Relaxed structures: YAu2Si2

In YAu2Si2, one Si atom in 10 was replaced by As, Sn or Sb. All runs used one cell of 25 atoms, in which the atoms and the lattice relaxed.

As substituting for Si in YAu2Si2 (I4/mmm), 1 in 10, relaxed in r2SCAN:
{"group": "I4", "cell": {"a": 9.532, "c": 10.27}, "sites": [["As", "2a", 0, 0, 0.602], ["Au", "4b", 0, 0.5, 0.4557], ["Au", "8c", 0.0992, 0.7962, 0.9558], ["Au", "8c", 0.1045, 0.7915, 0.4322], ["Si", "2a", 0, 0, 0.8305], ["Si", "8c", 0.1013, 0.3038, 0.3123], ["Si", "8c", 0.1024, 0.3008, 0.0894], ["Y", "2a", 0, 0, 0.1981], ["Y", "8c", 0.0971, 0.2969, 0.6998]]}

As substituting for Si in YAu2Si2 (I4/mmm), 1 in 10, relaxed in PBEsol:
{"group": "I4", "cell": {"a": 9.449, "c": 10.214}, "sites": [["As", "2a", 0, 0, 0.5998], ["Au", "4b", 0, 0.5, 0.454], ["Au", "8c", 0.0996, 0.7962, 0.955], ["Au", "8c", 0.1032, 0.7944, 0.4357], ["Si", "2a", 0, 0, 0.8296], ["Si", "8c", 0.1008, 0.3035, 0.3121], ["Si", "8c", 0.1026, 0.301, 0.0883], ["Y", "2a", 0, 0, 0.1975], ["Y", "8c", 0.0977, 0.2978, 0.7002]]}

Sn substituting for Si in YAu2Si2 (I4/mmm), 1 in 10, relaxed in r2SCAN:
{"group": "I4", "cell": {"a": 9.596, "c": 10.263}, "sites": [["Au", "4b", 0, 0.5, 0.4546], ["Au", "8c", 0.1006, 0.7971, 0.958], ["Au", "8c", 0.1067, 0.786, 0.4335], ["Si", "2a", 0, 0, 0.8309], ["Si", "8c", 0.1001, 0.3007, 0.0891], ["Si", "8c", 0.102, 0.3035, 0.3126], ["Sn", "2a", 0, 0, 0.5834], ["Y", "2a", 0, 0, 0.2023], ["Y", "8c", 0.0988, 0.3025, 0.7003]]}

Sn substituting for Si in YAu2Si2 (I4/mmm), 1 in 10, relaxed in PBEsol:
{"group": "I4", "cell": {"a": 9.52, "c": 10.213}, "sites": [["Au", "4b", 0, 0.5, 0.4536], ["Au", "8c", 0.1007, 0.7969, 0.9576], ["Au", "8c", 0.1061, 0.7872, 0.4343], ["Si", "2a", 0, 0, 0.832], ["Si", "8c", 0.1005, 0.301, 0.0884], ["Si", "8c", 0.1021, 0.3037, 0.3128], ["Sn", "2a", 0, 0, 0.5849], ["Y", "2a", 0, 0, 0.2017], ["Y", "8c", 0.0989, 0.3029, 0.7004]]}

Sb substituting for Si in YAu2Si2 (I4/mmm), 1 in 10, relaxed in r2SCAN:
{"group": "I4", "cell": {"a": 9.595, "c": 10.316}, "sites": [["Au", "4b", 0, 0.5, 0.4574], ["Au", "8c", 0.1009, 0.7954, 0.959], ["Au", "8c", 0.1073, 0.7847, 0.4277], ["Sb", "2a", 0, 0, 0.59], ["Si", "2a", 0, 0, 0.838], ["Si", "8c", 0.1006, 0.3006, 0.0895], ["Si", "8c", 0.1025, 0.3052, 0.3118], ["Y", "2a", 0, 0, 0.1997], ["Y", "8c", 0.0977, 0.3027, 0.7012]]}

Sb substituting for Si in YAu2Si2 (I4/mmm), 1 in 10, relaxed in PBEsol:
{"group": "I4", "cell": {"a": 9.512, "c": 10.266}, "sites": [["Au", "4b", 0, 0.5, 0.4557], ["Au", "8c", 0.101, 0.7952, 0.9585], ["Au", "8c", 0.1063, 0.787, 0.4298], ["Sb", "2a", 0, 0, 0.5905], ["Si", "2a", 0, 0, 0.8385], ["Si", "8c", 0.1012, 0.301, 0.0887], ["Si", "8c", 0.1023, 0.3053, 0.3117], ["Y", "2a", 0, 0, 0.1991], ["Y", "8c", 0.0982, 0.3028, 0.7013]]}
